Relaxed structures: Hf2ZrTi3Sn3

In Hf2ZrTi3Sn3, every Hf atom was replaced by Sc or Ta. Each began in the structure of Hf2ZrTi3Sn3, and the atoms and the lattice relaxed within its symmetry.

Hf2ZrTi3Sn3 (Amm2), relaxed in optB88-vdW (VASP):
{"group": "Amm2", "cell": {"a": 3.845, "b": 12.965, "c": 7.46}, "sites": [["Hf", "4d", 0, 0.2005, 0.2002], ["Sn", "2a", 0, 0, 0], ["Sn", "4e", 0.5, 0.1671, 0.5], ["Ti", "2b", 0.5, 0, 0.2576], ["Ti", "4e", 0.5, 0.129, 0.8725], ["Zr", "2a", 0, 0, 0.5971]]}

Hf2ZrTi3Sn3 (Amm2), relaxed in BEEF-vdW (VASP):
{"group": "Amm2", "cell": {"a": 3.834, "b": 13.031, "c": 7.497}, "sites": [["Hf", "4d", 0, 0.2003, 0.8], ["Sn", "2a", 0, 0, 0], ["Sn", "4e", 0.5, 0.1671, 0.5], ["Ti", "2b", 0.5, 0, 0.7418], ["Ti", "4e", 0.5, 0.1293, 0.1278], ["Zr", "2a", 0, 0, 0.4024]]}

Hf2ZrTi3Sn3 (Amm2), relaxed in HSE06 (our DFT code):
{"group": "Amm2", "cell": {"a": 3.859, "b": 12.866, "c": 7.405}, "sites": [["Hf", "4d", 0, 0.2011, 0.7992], ["Sn", "2a", 0, 0, 0.0001], ["Sn", "4e", 0.5, 0.1669, 0.4999], ["Ti", "2b", 0.5, 0, 0.7466], ["Ti", "4e", 0.5, 0.1268, 0.1256], ["Zr", "2a", 0, 0, 0.4038]]}

Hf2ZrTi3Sn3 (Amm2), relaxed in HISS (our DFT code):
{"group": "Amm2", "cell": {"a": 3.883, "b": 12.777, "c": 7.352}, "sites": [["Hf", "4d", 0, 0.2018, 0.2013], ["Sn", "2a", 0, 0, 0], ["Sn", "4e", 0.5, 0.167, 0.5], ["Ti", "2b", 0.5, 0, 0.2507], ["Ti", "4e", 0.5, 0.1254, 0.8758], ["Zr", "2a", 0, 0, 0.595]]}

ZrSc2Ti3Sn3 (Amm2), relaxed in PBEsol (our DFT code):
{"group": "Amm2", "cell": {"a": 3.809, "b": 12.915, "c": 7.507}, "sites": [["Sc", "4d", 0, 0.2004, 0.1998], ["Sn", "2a", 0, 0, 0.0065], ["Sn", "4e", 0.5, 0.1686, 0.4984], ["Ti", "2b", 0.5, 0, 0.265], ["Ti", "4e", 0.5, 0.1262, 0.8646], ["Zr", "2a", 0, 0, 0.6029]]}

ZrSc2Ti3Sn3 (Amm2), relaxed in BEEF-vdW (VASP):
{"group": "Amm2", "cell": {"a": 3.85, "b": 13.1, "c": 7.617}, "sites": [["Sc", "4d", 0, 0.2001, 0.8006], ["Sn", "2a", 0, 0, 0.9931], ["Sn", "4e", 0.5, 0.1688, 0.5019], ["Ti", "2b", 0.5, 0, 0.7338], ["Ti", "4e", 0.5, 0.1265, 0.1361], ["Zr", "2a", 0, 0, 0.396]]}

ZrSc2Ti3Sn3 (Amm2), relaxed in r2SCAN+SOC (our DFT code):
{"group": "Amm2", "cell": {"a": 3.912, "b": 12.941, "c": 7.523}, "sites": [["Sc", "4d", 0, 0.2019, 0.2008], ["Sn", "2a", 0, 0, 0.0065], ["Sn", "4e", 0.5, 0.1682, 0.4982], ["Ti", "2b", 0.5, 0, 0.2598], ["Ti", "4e", 0.5, 0.1239, 0.8671], ["Zr", "2a", 0, 0, 0.6013]]}

ZrSc2Ti3Sn3 (Amm2), relaxed in HSE06 (our DFT code):
{"group": "Amm2", "cell": {"a": 4.078, "b": 12.68, "c": 7.369}, "sites": [["Sc", "4d", 0, 0.2052, 0.2041], ["Sn", "2a", 0, 0, 0.0053], ["Sn", "4e", 0.5, 0.1678, 0.4989], ["Ti", "2b", 0.5, 0, 0.2459], ["Ti", "4e", 0.5, 0.1166, 0.8735], ["Zr", "2a", 0, 0, 0.5958]]}

ZrSc2Ti3Sn3 (Amm2), relaxed in HISS (our DFT code) (doubtful: it relaxed to a cell whose proportions differ from the given one's by over 8%):
{"group": "Amm2", "cell": {"a": 4.142, "b": 12.566, "c": 7.288}, "sites": [["Sc", "4d", 0, 0.2068, 0.2052], ["Sn", "2a", 0, 0, 0.0046], ["Sn", "4e", 0.5, 0.1675, 0.4991], ["Ti", "2b", 0.5, 0, 0.2427], ["Ti", "4e", 0.5, 0.115, 0.8751], ["Zr", "2a", 0, 0, 0.5939]]}

ZrSc2Ti3Sn3 (Amm2), relaxed in optB88-vdW (CP2K):
{"group": "Amm2", "cell": {"a": 3.928, "b": 13.004, "c": 7.586}, "sites": [["Sc", "4d", 0, 0.2016, 0.7993], ["Sn", "2a", 0, 0, 0.9892], ["Sn", "4e", 0.5, 0.1704, 0.5029], ["Ti", "2b", 0.5, 0, 0.7341], ["Ti", "4e", 0.5, 0.1227, 0.1374], ["Zr", "2a", 0, 0, 0.3975]]}

ZrTa2Ti3Sn3 (Amm2), relaxed in PBEsol (our DFT code):
{"group": "Amm2", "cell": {"a": 3.757, "b": 12.631, "c": 7.223}, "sites": [["Sn", "2a", 0, 0, 0.0029], ["Sn", "4e", 0.5, 0.1688, 0.4987], ["Ta", "4d", 0, 0.2029, 0.2007], ["Ti", "2b", 0.5, 0, 0.2592], ["Ti", "4e", 0.5, 0.1298, 0.8739], ["Zr", "2a", 0, 0, 0.5913]]}

ZrTa2Ti3Sn3 (Amm2), relaxed in optB88-vdW (VASP):
{"group": "Amm2", "cell": {"a": 3.808, "b": 12.738, "c": 7.297}, "sites": [["Sn", "2a", 0, 0, 0.0027], ["Sn", "4e", 0.5, 0.1687, 0.4987], ["Ta", "4d", 0, 0.2035, 0.2014], ["Ti", "2b", 0.5, 0, 0.2589], ["Ti", "4e", 0.5, 0.13, 0.8736], ["Zr", "2a", 0, 0, 0.5909]]}

ZrTa2Ti3Sn3 (Amm2), relaxed in BEEF-vdW (VASP):
{"group": "Amm2", "cell": {"a": 3.801, "b": 12.793, "c": 7.326}, "sites": [["Sn", "2a", 0, 0, 0.9974], ["Sn", "4e", 0.5, 0.1687, 0.5013], ["Ta", "4d", 0, 0.2027, 0.7992], ["Ti", "2b", 0.5, 0, 0.7408], ["Ti", "4e", 0.5, 0.1301, 0.1264], ["Zr", "2a", 0, 0, 0.4081]]}

ZrTa2Ti3Sn3 (Amm2), relaxed in r2SCAN+SOC (our DFT code):
{"group": "Amm2", "cell": {"a": 3.811, "b": 12.656, "c": 7.272}, "sites": [["Sn", "2a", 0, 0, 0.0033], ["Sn", "4e", 0.5, 0.1692, 0.4986], ["Ta", "4d", 0, 0.2035, 0.202], ["Ti", "2b", 0.5, 0, 0.2573], ["Ti", "4e", 0.5, 0.1288, 0.8736], ["Zr", "2a", 0, 0, 0.5911]]}

ZrTa2Ti3Sn3 (Amm2), relaxed in HSE06 (our DFT code):
{"group": "Amm2", "cell": {"a": 3.81, "b": 12.554, "c": 7.267}, "sites": [["Sn", "2a", 0, 0, 0.0031], ["Sn", "4e", 0.5, 0.1691, 0.4987], ["Ta", "4d", 0, 0.2032, 0.203], ["Ti", "2b", 0.5, 0, 0.2558], ["Ti", "4e", 0.5, 0.1282, 0.8725], ["Zr", "2a", 0, 0, 0.5925]]}

ZrTa2Ti3Sn3 (Amm2), relaxed in HISS (our DFT code):
{"group": "Amm2", "cell": {"a": 3.803, "b": 12.461, "c": 7.264}, "sites": [["Sn", "2a", 0, 0, 0.0031], ["Sn", "4e", 0.5, 0.1693, 0.4988], ["Ta", "4d", 0, 0.2033, 0.2044], ["Ti", "2b", 0.5, 0, 0.2548], ["Ti", "4e", 0.5, 0.1278, 0.8714], ["Zr", "2a", 0, 0, 0.5931]]}

ZrTa2Ti3Sn3 (Amm2), held on the lattice of Hf2ZrTi3Sn3, relaxed in r2SCAN (our DFT code):
{"group": "Amm2", "cell": {"a": 3.847, "b": 12.928, "c": 7.441}, "sites": [["Sn", "2a", 0, 0, 0.0029], ["Sn", "4e", 0.5, 0.1691, 0.4986], ["Ta", "4d", 0, 0.2029, 0.2016], ["Ti", "2b", 0.5, 0, 0.2578], ["Ti", "4e", 0.5, 0.1301, 0.8732], ["Zr", "2a", 0, 0, 0.5924]]}

ZrTa2Ti3Sn3 (Amm2), held on the lattice of Hf2ZrTi3Sn3, relaxed in PBEsol (our DFT code):
{"group": "Amm2", "cell": {"a": 3.79, "b": 12.857, "c": 7.401}, "sites": [["Sn", "2a", 0, 0, 0.997], ["Sn", "4e", 0.5, 0.169, 0.5014], ["Ta", "4d", 0, 0.2026, 0.7988], ["Ti", "2b", 0.5, 0, 0.7404], ["Ti", "4e", 0.5, 0.1306, 0.1276], ["Zr", "2a", 0, 0, 0.4072]]}

ZrTa2Ti3Sn3 (Amm2), held on the lattice of Hf2ZrTi3Sn3, relaxed in BEEF-vdW (VASP):
{"group": "Amm2", "cell": {"a": 3.834, "b": 13.031, "c": 7.497}, "sites": [["Sn", "2a", 0, 0, 0.9974], ["Sn", "4e", 0.5, 0.1688, 0.5013], ["Ta", "4d", 0, 0.2023, 0.799], ["Ti", "2b", 0.5, 0, 0.7402], ["Ti", "4e", 0.5, 0.1311, 0.1275], ["Zr", "2a", 0, 0, 0.4068]]}

ZrTa2Ti3Sn3 (Amm2), held on the lattice of Hf2ZrTi3Sn3, relaxed in r2SCAN+SOC (our DFT code):
{"group": "Amm2", "cell": {"a": 3.849, "b": 12.918, "c": 7.434}, "sites": [["Sn", "2a", 0, 0, 0.0031], ["Sn", "4e", 0.5, 0.1692, 0.4985], ["Ta", "4d", 0, 0.2032, 0.2016], ["Ti", "2b", 0.5, 0, 0.2578], ["Ti", "4e", 0.5, 0.1298, 0.8733], ["Zr", "2a", 0, 0, 0.5921]]}

ZrTa2Ti3Sn3 (Amm2), held on the lattice of Hf2ZrTi3Sn3, relaxed in HSE06 (our DFT code):
{"group": "Amm2", "cell": {"a": 3.858, "b": 12.868, "c": 7.405}, "sites": [["Sn", "2a", 0, 0, 0.9973], ["Sn", "4e", 0.5, 0.1691, 0.5013], ["Ta", "4d", 0, 0.2026, 0.7985], ["Ti", "2b", 0.5, 0, 0.7435], ["Ti", "4e", 0.5, 0.1291, 0.1262], ["Zr", "2a", 0, 0, 0.407]]}

ZrTa2Ti3Sn3 (Amm2), held on the lattice of Hf2ZrTi3Sn3, relaxed in HISS (our DFT code):
{"group": "Amm2", "cell": {"a": 3.885, "b": 12.775, "c": 7.351}, "sites": [["Sn", "2a", 0, 0, 0.9974], ["Sn", "4e", 0.5, 0.1693, 0.5013], ["Ta", "4d", 0, 0.2027, 0.7981], ["Ti", "2b", 0.5, 0, 0.7455], ["Ti", "4e", 0.5, 0.128, 0.1254], ["Zr", "2a", 0, 0, 0.4076]]}

ZrTa2Ti3Sn3 (Amm2), held on the lattice of Hf2ZrTi3Sn3, relaxed in optB88-vdW (CP2K):
{"group": "Amm2", "cell": {"a": 3.879, "b": 13.026, "c": 7.489}, "sites": [["Sn", "2a", 0, 0, 0.9974], ["Sn", "4e", 0.5, 0.1689, 0.5013], ["Ta", "4d", 0, 0.2028, 0.7988], ["Ti", "2b", 0.5, 0, 0.7408], ["Ti", "4e", 0.5, 0.1308, 0.1269], ["Zr", "2a", 0, 0, 0.4079]]}
